Relaxed structures from a DFT study of interstitial Ta in Y3Al5O12 (Ia-3d)

They can include metastable forms and reference structures, such as a clean host or a free molecule. Learned potentials proposed many of the starting structures, and made any amorphous part.

A periodic cell (Al20O48TaY12, charge +5), relaxed in HSE06:
81
Lattice="6.0052 6.0052 -6.0052 6.0052 6.0052 6.0052 6.0052 -6.0052 -6.0052" pbc="T T T"
O 11.586 0.583 -10.104
O 13.121 2.199 -8.637
O 9.341 1.37 -8.34
Ta 11.186 1.42 -8.291
Al 12.684 3.752 -7.855
O 8.376 3.394 -7.217
O 7.796 -0.366 -6.593
O 6.582 -4.198 -6.391
O 11.381 1.615 -6.438
O 12.654 4.274 -6.25
Al 9.026 -1.501 -6.014
Al 9.04 4.507 -6.017
Y 8.914 1.493 -5.892
Y 14.937 4.524 -5.921
Al 11.989 6.048 -5.92
O 6.635 1.779 -5.647
O 10.236 -0.382 -5.37
O 7.808 5.663 -5.4
O 13.785 6.439 -5.388
O 5.436 4.324 -5.328
O 8.415 -2.656 -4.775
O 14.379 2.603 -4.782
O 9.624 3.353 -4.797
Y 6.105 -2.849 -4.707
Al 6.179 2.92 -4.478
Y 12.003 3.001 -4.534
O 6.315 -0.591 -4.241
O 12.368 0.591 -4.157
O 11.681 5.405 -4.187
O 15.231 4.781 -3.666
O 8.649 1.191 -3.59
Al 4.916 4.892 -3.603
O 9.436 7.2 -3.593
O 4.849 2.784 -3.336
O 7.296 3.615 -3.328
O 13.141 8.434 -3.342
Al 7.441 0.083 -3.071
Y 7.736 5.881 -3.077
Al 9.104 8.93 -3.055
Y 10.524 0.016 -2.99
Y 4.452 0.057 -3.029
Al 9.088 2.992 -2.964
Al 14.898 3.01 -2.974
Al 10.591 6.005 -2.972
Y 13.531 6.016 -2.994
O 10.801 2.333 -2.665
O 13.173 3.613 -2.665
O 5.037 -2.531 -2.589
O 8.206 -1.392 -2.388
O 2.659 1.235 -2.399
O 9.476 4.771 -2.379
O 5.595 5.452 -1.959
O 6.319 0.617 -1.831
O 11.669 6.676 -1.772
Al 11.977 3.001 -1.56
Y 11.99 9.017 -1.486
Y 6.104 2.906 -1.418
O 8.458 2.633 -1.188
O 3.592 3.378 -1.223
O 9.553 8.698 -1.214
O 4.242 -0.373 -0.631
O 10.219 0.31 -0.577
O 7.768 6.319 -0.598
O 11.389 4.242 -0.436
Al 12.055 0.05 -0.061
Al 11.985 6.022 -0.052
Y 3.043 1.506 -0.036
Y 9.042 4.511 -0.004
Al 8.97 7.506 -0.01
Al 9.048 1.512 0.052
Al 6.061 5.906 0.174
O 5.36 1.795 0.394
O 6.604 4.179 0.379
O 10.223 6.418 0.614
O 9.636 2.667 1.292
Al 5.935 3.012 1.525
O 8.659 4.827 2.433
O 4.752 3.671 2.676
Al 8.795 3.1 2.968
Al 7.505 6.022 3.057
O 6.364 5.374 4.249

A periodic cell (Al20O48TaY12, charge +4, net moment 1 μB), relaxed in HSE06:
81
Lattice="6.0052 6.0052 -6.0052 6.0052 6.0052 6.0052 6.0052 -6.0052 -6.0052" pbc="T T T"
O 11.627 0.488 -10.188
O 13.131 2.196 -8.646
Ta 11.152 1.381 -8.361
O 9.298 1.389 -8.344
Al 12.632 3.684 -7.792
O 8.371 3.416 -7.215
O 7.803 -0.37 -6.607
O 6.592 -4.199 -6.389
O 11.442 1.694 -6.432
O 12.669 4.302 -6.218
Al 9.024 -1.499 -6.014
Al 9.049 4.508 -6.011
Y 8.949 1.495 -5.918
Y 14.935 4.523 -5.93
Al 11.996 6.068 -5.911
O 6.66 1.765 -5.663
O 10.239 -0.367 -5.39
O 5.435 4.267 -5.375
O 7.82 5.656 -5.407
O 13.789 6.452 -5.375
O 8.415 -2.647 -4.775
O 14.384 2.599 -4.78
O 9.624 3.35 -4.791
Y 6.064 -2.891 -4.636
Al 6.185 2.888 -4.489
Y 11.995 2.996 -4.542
O 6.331 -0.577 -4.249
O 12.369 0.601 -4.158
O 11.679 5.421 -4.179
O 15.243 4.779 -3.675
O 8.653 1.173 -3.581
Al 4.935 4.866 -3.634
O 9.432 7.204 -3.591
O 4.852 2.793 -3.345
O 7.303 3.594 -3.343
O 13.124 8.458 -3.342
Al 7.44 0.064 -3.052
Y 7.713 5.881 -3.083
Y 4.473 -0.027 -2.996
Y 10.53 0.019 -2.994
Al 9.086 2.984 -2.962
Al 14.909 3.001 -2.979
Al 10.585 6.012 -2.966
Y 13.534 6.009 -2.99
Al 9.065 8.932 -3.045
O 10.803 2.34 -2.653
O 13.183 3.607 -2.657
O 5.02 -2.411 -2.569
O 8.171 -1.418 -2.358
O 2.682 1.222 -2.401
O 9.47 4.771 -2.383
O 5.608 5.426 -1.991
O 6.323 0.637 -1.819
O 11.668 6.669 -1.764
Al 11.986 3.005 -1.543
Y 11.976 9.019 -1.478
Y 6.087 2.931 -1.423
O 8.452 2.64 -1.187
O 3.595 3.377 -1.223
O 9.558 8.689 -1.21
O 4.249 -0.359 -0.6
O 10.209 0.308 -0.593
O 7.788 6.319 -0.604
O 11.388 4.233 -0.415
Al 12.058 0.05 -0.049
Y 3.034 1.513 -0.029
Al 9.046 1.513 0.046
Y 9.044 4.514 -0.002
Al 11.999 6.008 -0.04
Al 8.982 7.502 -0.003
Al 6.056 5.965 0.14
O 5.362 1.816 0.399
O 6.585 4.212 0.373
O 10.229 6.414 0.625
O 9.623 2.666 1.287
Al 5.923 3.045 1.525
O 8.637 4.823 2.419
O 4.729 3.684 2.681
Al 8.791 3.104 2.976
Al 7.508 6.031 3.053
O 6.366 5.386 4.246

A periodic cell (Al20O48TaY12, charge +3), relaxed in HSE06:
81
Lattice="6.0052 6.0052 -6.0052 6.0052 6.0052 6.0052 6.0052 -6.0052 -6.0052" pbc="T T T"
O 11.624 0.632 -10.234
Al 10.874 -0.878 -9.773
O 13.137 2.162 -8.664
O 9.466 1.338 -8.36
Ta 11.383 1.393 -8.152
O 8.345 3.392 -7.213
Al 11.253 4.003 -7.091
O 7.823 -0.348 -6.616
O 6.617 -4.159 -6.374
O 11.061 2.397 -6.39
O 12.685 4.411 -6.264
Y 14.877 4.489 -6.09
Al 9.032 -1.486 -6.027
Y 8.935 1.526 -5.889
Al 8.861 4.479 -5.946
Al 12.146 6.155 -5.854
O 6.626 1.787 -5.675
O 10.243 -0.336 -5.417
O 7.767 5.716 -5.433
O 5.402 4.287 -5.336
O 13.859 6.487 -5.338
O 8.426 -2.64 -4.798
O 14.336 2.583 -4.815
O 9.481 3.439 -4.692
Y 6.065 -2.905 -4.517
Al 6.092 2.872 -4.471
Y 12.053 3.028 -4.444
O 6.361 -0.56 -4.245
O 12.349 0.624 -4.234
O 11.727 5.451 -4.165
O 15.239 4.708 -3.724
O 8.628 1.179 -3.574
O 9.429 7.196 -3.624
O 4.784 2.45 -3.38
O 13.21 8.438 -3.361
O 7.254 3.531 -3.341
Y 4.455 0.134 -3.196
Y 7.707 5.837 -3.132
Al 7.471 -0.02 -2.984
Y 10.474 -0.026 -3.006
Al 14.935 2.982 -2.997
Al 10.594 6.024 -2.966
Y 13.623 6.047 -2.959
Al 9.009 8.971 -3.011
Al 9.047 2.958 -2.949
O 4.775 -2.336 -2.692
O 10.816 2.367 -2.634
O 13.219 3.618 -2.606
O 8.577 -1.267 -2.417
O 2.628 1.214 -2.372
O 9.473 4.784 -2.358
O 5.648 5.29 -2.159
O 6.3 0.582 -1.784
O 11.704 6.668 -1.78
Y 6.033 2.941 -1.493
Al 11.994 3.035 -1.499
Y 11.998 9.008 -1.515
O 8.434 2.625 -1.199
O 3.624 3.374 -1.229
O 9.6 8.649 -1.224
O 4.248 -0.596 -0.596
O 10.227 0.323 -0.588
O 7.749 6.32 -0.642
O 11.405 4.254 -0.379
Al 12.032 0.128 -0.081
Al 8.945 7.499 -0.051
Y 3.025 1.54 -0.007
Al 9.086 1.533 0.03
Y 9.043 4.503 -0.033
Al 12.025 6.006 -0.05
Al 6.042 5.896 0.092
O 6.573 4.176 0.33
O 5.365 1.787 0.38
O 10.21 6.412 0.557
O 9.639 2.702 1.22
Al 5.98 3.004 1.512
O 8.611 4.851 2.365
O 4.784 3.618 2.644
Al 8.931 3.091 2.948
Al 7.475 6.031 3.011
O 6.35 5.402 4.231

A periodic cell (Al20O48TaY12, charge +2, net moment 1 μB), relaxed in HSE06:
81
Lattice="6.0052 6.0052 -6.0052 6.0052 6.0052 6.0052 6.0052 -6.0052 -6.0052" pbc="T T T"
O 11.701 0.551 -10.266
Al 10.597 0.004 -9.008
O 13.229 2.341 -8.65
O 9.387 1.152 -8.446
Al 12.015 2.942 -7.531
O 8.412 3.33 -7.245
O 7.827 -0.433 -6.649
O 6.632 -4.287 -6.382
O 11.403 1.754 -6.383
O 12.639 4.144 -6.392
Y 14.881 4.519 -6.325
Y 9.054 1.417 -6.093
Al 9.174 4.438 -6.119
Al 8.992 -1.547 -5.948
O 6.661 1.734 -5.793
O 7.73 5.365 -5.465
O 10.227 -0.411 -5.388
O 13.84 6.298 -5.379
Ta 7.046 3.458 -4.887
O 8.354 -2.71 -4.795
O 9.668 3.357 -4.798
Y 6.011 -3.045 -4.509
Y 11.947 2.981 -4.537
O 12.417 0.606 -4.254
Al 4.64 3.383 -4.346
O 11.681 5.338 -4.264
O 6.386 -0.62 -4.249
O 9.374 7.118 -3.695
O 8.652 1.245 -3.629
O 15.592 4.675 -3.598
O 13.242 8.354 -3.429
Al 7.518 0.011 -3.071
Y 10.524 -0.038 -3.085
O 4.595 2.187 -3.064
O 7.489 3.666 -3.083
Al 10.553 5.948 -3.057
Y 4.521 -0.056 -3.011
Y 13.558 5.933 -3.04
Al 15.024 8.961 -3.038
Y 7.553 6.033 -2.863
Al 9.175 2.956 -2.838
Al 2.87 2.794 -2.744
O 13.236 3.538 -2.697
O 4.797 -2.44 -2.625
O 10.868 2.329 -2.637
O 8.65 -1.246 -2.52
O 2.508 1.08 -2.301
O 9.5 4.776 -2.317
O 11.702 6.548 -1.869
O 6.445 0.543 -1.792
O 5.666 5.4 -1.761
Y 11.91 8.862 -1.667
Y 6.042 2.944 -1.526
Al 12.054 2.948 -1.497
O 9.594 8.547 -1.363
O 8.483 2.583 -1.143
O 3.531 3.295 -1.116
O 10.187 0.351 -0.671
O 4.271 -0.365 -0.639
O 7.823 6.367 -0.583
O 11.465 4.153 -0.374
Al 11.932 0.011 -0.11
Al 9.107 7.451 -0.079
Al 6.044 -0.011 -0.018
Y 3 1.434 0.029
Y 9.042 4.463 0.022
Al 12.047 5.945 -0.043
Al 6.028 5.965 0.004
Al 9.037 1.459 0.059
O 11.245 10.167 0.102
O 5.438 1.743 0.324
O 6.641 4.191 0.335
O 10.283 6.325 0.554
O 9.67 2.592 1.235
O 8.866 8.701 1.166
Al 6.038 2.963 1.432
O 8.663 4.744 2.369
O 4.773 3.535 2.52
Al 2.998 2.936 2.906
Al 7.478 5.896 2.971
O 6.313 5.328 4.147

A periodic cell (Al20O48TaY12, charge +1, net moment 2 μB), relaxed in HSE06:
81
Lattice="6.0052 6.0052 -6.0052 6.0052 6.0052 6.0052 6.0052 -6.0052 -6.0052" pbc="T T T"
O 11.668 0.567 -10.258
Al 10.593 -0.035 -9.008
O 13.252 2.354 -8.647
O 9.401 1.141 -8.466
Al 12.025 2.946 -7.541
O 8.511 3.318 -7.309
O 7.848 -0.46 -6.669
O 6.618 -4.294 -6.372
O 11.43 1.754 -6.39
O 12.635 4.157 -6.406
Y 14.881 4.535 -6.352
Y 9.082 1.42 -6.128
Al 9.07 4.422 -6.065
Al 9.002 -1.546 -5.928
O 6.743 1.656 -5.843
O 10.232 -0.399 -5.378
O 7.71 5.404 -5.375
O 13.846 6.304 -5.395
O 8.362 -2.709 -4.778
Ta 6.858 3.3 -4.79
O 9.711 3.34 -4.806
Y 6.027 -3.047 -4.509
Y 11.958 2.99 -4.549
O 6.383 -0.626 -4.259
O 12.418 0.594 -4.252
Al 4.53 3.347 -4.315
O 11.701 5.35 -4.269
O 8.607 1.289 -3.657
O 9.402 7.135 -3.684
O 15.525 4.655 -3.544
O 13.256 8.364 -3.445
Al 7.505 0.03 -3.09
Y 10.521 -0.015 -3.077
Al 10.586 5.975 -3.056
Y 4.507 -0.074 -2.998
O 4.494 2.142 -3.02
O 7.562 3.792 -3.037
Y 13.565 5.944 -3.044
Al 9.184 3.003 -2.873
Y 7.563 6.013 -2.916
O 4.829 -2.443 -2.661
O 10.862 2.313 -2.651
Al 2.822 2.783 -2.666
O 13.207 3.529 -2.68
O 8.654 -1.216 -2.537
O 2.457 1.064 -2.256
O 9.583 4.789 -2.298
O 11.732 6.568 -1.874
O 6.426 0.533 -1.805
O 5.666 5.413 -1.753
Y 6.06 2.97 -1.602
Y 11.986 8.924 -1.642
Al 12.028 2.927 -1.493
O 9.623 8.57 -1.364
O 8.499 2.583 -1.161
O 3.524 3.287 -1.082
O 10.193 0.363 -0.689
O 4.23 -0.401 -0.609
O 7.839 6.365 -0.596
O 11.471 4.146 -0.372
Al 11.942 -0.014 -0.074
Al 12.061 5.928 -0.064
Al 9.12 7.456 -0.102
Al 6.025 -0.012 -0.027
Al 9.043 1.465 0.045
Y 9.047 4.466 -0.005
Al 6.047 5.964 -0.004
Y 3.011 1.412 0.053
O 11.18 10.213 0.151
O 5.435 1.742 0.307
O 6.646 4.187 0.318
O 10.296 6.332 0.537
O 8.815 8.702 1.139
O 9.673 2.601 1.22
Al 6.04 2.959 1.416
O 8.666 4.753 2.348
O 4.795 3.553 2.521
Al 3.024 2.94 2.912
Al 9.045 2.955 2.951
Al 7.471 5.881 2.974
O 6.314 5.308 4.158

A periodic cell (Al20O48TaY12, net moment 1 μB), relaxed in HSE06:
81
Lattice="6.0052 6.0052 -6.0052 6.0052 6.0052 6.0052 6.0052 -6.0052 -6.0052" pbc="T T T"
O 11.71 0.4 -10.226
Al 10.514 -0.023 -8.996
O 13.215 2.627 -8.708
O 9.385 1.204 -8.412
Al 11.992 3.033 -7.508
O 8.368 3.352 -7.208
O 7.808 -0.371 -6.608
O 11.411 1.799 -6.38
O 12.649 4.204 -6.36
O 6.414 -4.205 -6.302
Al 9.03 -1.505 -6.018
Y 9.007 1.5 -6.006
Al 9.035 4.498 -6.044
Y 14.993 4.512 -5.994
Al 12.049 5.975 -6.008
Al 11.967 -0.003 -5.947
O 6.634 1.795 -5.659
O 7.806 5.691 -5.635
O 10.197 -0.358 -5.353
O 13.794 6.363 -5.388
O 8.584 -2.704 -4.796
O 14.39 2.666 -4.796
O 9.612 3.378 -4.803
Y 5.695 -2.659 -4.506
Al 6.008 2.988 -4.526
Y 12.013 3.004 -4.504
Ta 7.55 7.441 -4.478
O 6.414 -0.517 -4.24
O 12.35 0.626 -4.216
O 11.636 5.41 -4.209
O 15.371 4.816 -3.654
O 8.662 1.222 -3.625
O 4.792 2.42 -3.399
O 7.241 3.531 -3.395
O 9.321 7.214 -3.372
O 13.221 8.384 -3.36
Y 4.505 0.01 -3.061
Al 15.018 3.047 -3.061
Al 7.527 0.031 -3
Y 10.506 0.021 -3.016
Al 9.05 2.957 -3
Al 10.517 5.984 -2.968
Y 13.515 6.01 -3.007
Al 14.971 9.004 -2.975
Al 9.082 -2.906 -2.916
O 10.82 2.359 -2.646
O 13.218 3.604 -2.631
Y 7.507 5.627 -2.583
O 4.702 -2.378 -2.543
O 2.607 1.233 -2.506
O 8.675 -1.162 -2.396
O 9.488 4.694 -2.37
O 6.398 0.598 -1.788
O 11.663 6.653 -1.807
O 5.524 5.379 -1.688
Y 6.046 2.963 -1.499
Al 11.99 3.019 -1.499
Y 12.027 8.995 -1.504
O 3.626 3.475 -1.311
O 8.42 2.606 -1.215
O 9.607 8.686 -1.174
O 4.306 -0.459 -0.636
O 10.182 0.336 -0.606
O 11.397 4.312 -0.468
O 7.776 6.403 -0.498
Y 3.323 1.505 -0.393
Al 11.925 -0.077 -0.091
Al 8.991 1.484 0.001
Al 12.017 6.057 -0.037
Al 9.012 7.537 0.022
Y 9.003 4.503 0.056
O 11.411 10.186 0.329
O 5.454 1.771 0.386
O 6.587 4.216 0.399
O 10.235 6.419 0.585
O 9.551 2.6 1.235
Al 6.014 2.998 1.519
O 8.598 4.781 2.41
O 4.823 3.607 2.668
Al 7.481 6.002 2.974
O 6.334 5.405 4.172

A periodic cell (Al20O48TaY12, charge +3, net moment 2 μB), relaxed in HSE06:
81
Lattice="6.0052 6.0052 -6.0052 6.0052 6.0052 6.0052 6.0052 -6.0052 -6.0052" pbc="T T T"
O 11.601 0.638 -10.229
Al 10.851 -0.864 -9.698
O 13.221 2.231 -8.803
O 9.403 1.315 -8.399
Ta 11.391 1.448 -8.243
O 8.358 3.394 -7.2
Al 11.243 3.922 -7.072
O 7.822 -0.342 -6.612
O 10.265 5.366 -6.631
O 6.608 -4.153 -6.363
O 11.141 2.256 -6.399
O 12.673 4.377 -6.267
Al 9.067 -1.464 -6.074
Y 14.878 4.493 -6.077
Y 8.926 1.534 -5.921
Al 8.855 4.492 -5.929
Al 12.133 6.13 -5.875
O 6.607 1.8 -5.683
O 10.298 -0.303 -5.507
O 7.769 5.731 -5.416
O 13.847 6.479 -5.355
O 5.382 4.315 -5.298
O 8.466 -2.591 -4.833
O 14.33 2.58 -4.798
O 9.531 3.429 -4.719
Y 6.13 -2.83 -4.554
Al 6.081 2.889 -4.474
Y 12.058 3.022 -4.429
O 6.354 -0.541 -4.252
O 12.358 0.586 -4.177
O 11.717 5.431 -4.175
O 15.224 4.696 -3.717
O 8.633 1.187 -3.601
O 9.472 7.217 -3.646
O 4.784 2.434 -3.381
O 7.253 3.551 -3.365
O 13.19 8.427 -3.351
Y 4.461 0.134 -3.173
Y 7.665 5.952 -3.085
Al 7.477 -0.004 -2.991
Y 10.469 -0.007 -2.964
Al 9.035 2.989 -2.968
Al 14.934 2.97 -2.993
Al 10.582 6.016 -2.979
Y 13.611 6.043 -2.961
O 4.803 -2.419 -2.693
O 10.804 2.376 -2.631
O 13.215 3.601 -2.599
O 8.588 -1.241 -2.414
O 2.632 1.202 -2.352
O 9.44 4.808 -2.348
O 5.612 5.284 -2.071
O 6.307 0.584 -1.789
O 11.69 6.666 -1.788
Y 6.048 2.949 -1.504
Al 11.985 3.032 -1.498
Y 11.984 9.007 -1.519
O 8.431 2.623 -1.215
O 3.63 3.364 -1.247
O 9.589 8.652 -1.217
O 10.225 0.331 -0.592
O 7.666 6.372 -0.599
O 11.403 4.272 -0.399
Al 12.011 6.025 -0.063
Al 12.025 0.124 -0.049
Al 9.075 1.533 0.021
Y 3.027 1.551 0.011
Y 9.043 4.498 -0.04
Al 8.93 7.509 -0.038
Al 6.091 5.824 0.196
O 5.36 1.774 0.361
O 6.615 4.133 0.365
O 10.186 6.406 0.553
O 9.633 2.709 1.203
Al 5.963 2.966 1.52
O 8.63 4.833 2.395
O 4.783 3.64 2.637
Al 8.921 3.055 2.946
Al 2.995 2.979 2.979
Al 7.49 5.998 3.062
O 6.347 5.385 4.268

A periodic cell (Al20O48TaY12, charge +1), relaxed in HSE06:
81
Lattice="6.0052 6.0052 -6.0052 6.0052 6.0052 6.0052 6.0052 -6.0052 -6.0052" pbc="T T T"
O 11.65 0.605 -10.275
Al 10.583 -0.001 -9.009
O 13.22 2.333 -8.662
O 9.37 1.151 -8.445
Al 12.017 2.934 -7.531
O 8.395 3.355 -7.201
O 7.814 -0.472 -6.661
O 6.627 -4.275 -6.385
O 11.403 1.755 -6.384
O 12.647 4.139 -6.395
Y 14.908 4.505 -6.299
Al 9.173 4.474 -6.09
Al 8.999 -1.546 -5.954
Y 8.963 1.434 -6.034
O 6.656 1.696 -5.875
O 7.753 5.46 -5.46
O 10.22 -0.409 -5.379
O 13.847 6.293 -5.369
Ta 7.12 3.468 -4.9
O 8.356 -2.707 -4.796
O 9.673 3.373 -4.783
Y 6.002 -3.047 -4.512
Y 11.937 2.973 -4.546
O 12.417 0.605 -4.256
Al 4.744 3.383 -4.332
O 11.675 5.339 -4.278
O 6.387 -0.618 -4.245
O 9.37 7.114 -3.702
O 8.671 1.215 -3.595
O 15.594 4.654 -3.598
O 13.24 8.366 -3.421
Y 10.526 -0.057 -3.085
Al 7.522 -0.008 -3.058
O 4.594 2.176 -3.056
O 7.54 3.639 -3.08
Al 10.542 5.942 -3.069
Y 4.52 -0.049 -3.013
Y 13.548 5.934 -3.029
Al 15.017 8.963 -3.019
Y 7.523 5.986 -2.932
Al 2.884 2.82 -2.778
Al 9.191 2.941 -2.823
O 13.234 3.545 -2.71
O 4.791 -2.44 -2.616
O 10.88 2.321 -2.635
O 8.649 -1.264 -2.504
O 2.504 1.1 -2.311
O 9.514 4.766 -2.31
O 11.69 6.53 -1.89
O 6.452 0.538 -1.789
O 5.662 5.407 -1.764
Y 6.058 2.953 -1.551
Y 11.9 8.853 -1.645
Al 12.061 2.957 -1.501
O 9.585 8.534 -1.364
O 8.492 2.576 -1.127
O 3.535 3.305 -1.129
O 10.188 0.357 -0.669
O 4.281 -0.356 -0.647
O 7.818 6.361 -0.594
O 11.457 4.152 -0.374
Al 11.934 0.005 -0.092
Al 12.041 5.946 -0.055
Al 9.099 7.443 -0.079
Al 6.052 -0.009 -0.02
Y 2.993 1.446 0.016
Y 9.028 4.467 0.017
Al 6.019 5.977 -0.005
Al 9.045 1.456 0.075
O 11.23 10.176 0.077
O 5.451 1.747 0.318
O 6.636 4.195 0.333
O 10.274 6.314 0.555
O 9.656 2.607 1.246
O 8.87 8.688 1.169
Al 6.036 2.966 1.433
O 8.66 4.748 2.385
O 4.766 3.53 2.518
Al 2.99 2.921 2.909
Al 7.477 5.909 2.976
O 6.319 5.338 4.152

A periodic cell (Al20O48TaY12, charge +5), relaxed in DD-RSH-CAM:
81
Lattice="6.0052 6.0052 -6.0052 6.0052 6.0052 6.0052 6.0052 -6.0052 -6.0052" pbc="T T T"
O 11.578 0.586 -10.097
O 13.115 2.179 -8.628
O 9.353 1.391 -8.345
Ta 11.191 1.414 -8.295
Al 12.696 3.727 -7.846
O 8.38 3.398 -7.217
O 7.798 -0.361 -6.576
O 6.567 -4.192 -6.391
O 11.382 1.589 -6.45
O 12.652 4.275 -6.256
Al 9.024 -1.501 -6.01
Al 9.037 4.505 -6.018
Y 8.901 1.493 -5.88
Y 14.93 4.526 -5.918
Al 11.99 6.049 -5.918
O 6.618 1.796 -5.643
O 10.234 -0.387 -5.374
O 7.81 5.668 -5.412
O 13.788 6.439 -5.401
O 5.446 4.343 -5.31
O 8.428 -2.662 -4.772
O 14.389 2.604 -4.785
O 9.616 3.349 -4.803
Y 6.126 -2.833 -4.709
Al 6.179 2.94 -4.475
Y 12.004 3.005 -4.538
O 6.312 -0.574 -4.245
O 11.689 5.422 -4.185
O 12.369 0.577 -4.15
O 15.228 4.777 -3.667
O 8.651 1.175 -3.575
Al 4.904 4.901 -3.608
O 9.439 7.195 -3.579
O 4.861 2.831 -3.329
O 7.313 3.599 -3.331
O 13.13 8.447 -3.342
Al 7.436 0.074 -3.069
Y 7.738 5.871 -3.093
Al 9.112 8.919 -3.054
Y 4.452 0.04 -3.028
Y 10.533 0.023 -2.992
Al 9.092 2.99 -2.965
Al 14.894 3.012 -2.975
Al 10.595 6.005 -2.971
Y 13.535 6.018 -2.993
O 10.803 2.348 -2.67
O 13.169 3.597 -2.671
O 5.07 -2.545 -2.594
O 8.174 -1.411 -2.399
O 2.669 1.233 -2.417
O 9.478 4.773 -2.394
O 5.598 5.456 -1.983
O 6.313 0.614 -1.84
O 11.676 6.663 -1.772
Al 11.976 3.003 -1.56
Y 11.992 9.015 -1.49
Y 6.118 2.903 -1.422
O 8.471 2.635 -1.189
O 3.559 3.378 -1.222
O 9.537 8.695 -1.212
O 4.24 -0.374 -0.612
O 10.216 0.313 -0.566
O 7.77 6.311 -0.574
O 11.404 4.242 -0.436
Al 12.053 0.06 -0.065
Al 11.985 6.029 -0.051
Y 3.049 1.507 -0.041
Y 9.049 4.51 -0.01
Al 8.968 7.503 -0.007
Al 9.046 1.515 0.052
Al 6.063 5.904 0.189
O 5.372 1.795 0.388
O 6.582 4.179 0.377
O 10.22 6.415 0.602
O 9.608 2.674 1.289
Al 5.93 3.012 1.52
O 8.656 4.822 2.456
O 4.751 3.656 2.679
Al 8.775 3.097 2.965
Al 7.51 6.023 3.06
O 6.364 5.392 4.251

A periodic cell (Al20O48TaY12, charge +4, net moment 1 μB), relaxed in DD-RSH-CAM:
81
Lattice="6.0052 6.0052 -6.0052 6.0052 6.0052 6.0052 6.0052 -6.0052 -6.0052" pbc="T T T"
O 11.625 0.483 -10.193
O 13.125 2.18 -8.645
Ta 11.15 1.373 -8.362
O 9.294 1.408 -8.35
Al 12.648 3.665 -7.788
O 8.376 3.421 -7.213
O 7.805 -0.364 -6.591
O 6.578 -4.194 -6.388
O 11.445 1.671 -6.427
O 12.662 4.299 -6.224
Al 9.022 -1.498 -6.011
Al 9.047 4.507 -6.011
Y 8.94 1.495 -5.91
Y 14.925 4.524 -5.93
Al 11.996 6.068 -5.908
O 6.643 1.778 -5.659
O 10.235 -0.37 -5.396
O 5.444 4.278 -5.368
O 7.826 5.66 -5.416
O 13.789 6.45 -5.39
O 8.428 -2.654 -4.776
O 14.397 2.602 -4.784
O 9.616 3.346 -4.797
Y 6.085 -2.872 -4.644
Al 6.187 2.906 -4.487
Y 11.996 2.995 -4.548
O 6.328 -0.558 -4.253
O 11.686 5.438 -4.175
O 12.372 0.589 -4.145
O 15.236 4.78 -3.677
O 8.659 1.157 -3.563
Al 4.925 4.869 -3.646
O 9.434 7.2 -3.578
O 4.865 2.844 -3.34
O 7.32 3.575 -3.347
O 13.106 8.47 -3.342
Y 7.72 5.87 -3.098
Y 4.473 -0.051 -2.987
Y 10.54 0.026 -2.992
Al 7.437 0.055 -3.05
Al 9.09 2.984 -2.963
Al 14.908 3.004 -2.98
Al 10.586 6.012 -2.965
Y 13.536 6.01 -2.986
Al 9.071 8.922 -3.045
O 10.806 2.356 -2.656
O 13.18 3.591 -2.664
O 5.058 -2.408 -2.58
O 8.147 -1.435 -2.37
O 2.694 1.22 -2.418
O 9.473 4.773 -2.396
O 5.616 5.42 -2.023
O 6.32 0.633 -1.828
O 11.672 6.655 -1.764
Al 11.988 3.007 -1.543
Y 11.978 9.017 -1.479
Y 6.1 2.932 -1.425
O 8.467 2.643 -1.186
O 3.565 3.377 -1.221
O 9.541 8.687 -1.207
O 4.249 -0.362 -0.585
O 10.202 0.31 -0.581
O 7.789 6.313 -0.578
O 11.403 4.233 -0.415
Al 12.056 0.06 -0.047
Y 3.041 1.511 -0.036
Al 9.042 1.517 0.048
Y 9.048 4.517 -0.007
Al 11.998 6.014 -0.038
Al 8.981 7.498 0.001
Al 6.059 5.967 0.161
O 5.372 1.818 0.393
O 6.561 4.213 0.373
O 10.227 6.409 0.612
O 9.6 2.673 1.286
Al 5.913 3.046 1.52
O 8.634 4.817 2.443
O 4.727 3.671 2.686
Al 8.762 3.098 2.973
Al 7.515 6.031 3.06
O 6.366 5.405 4.251
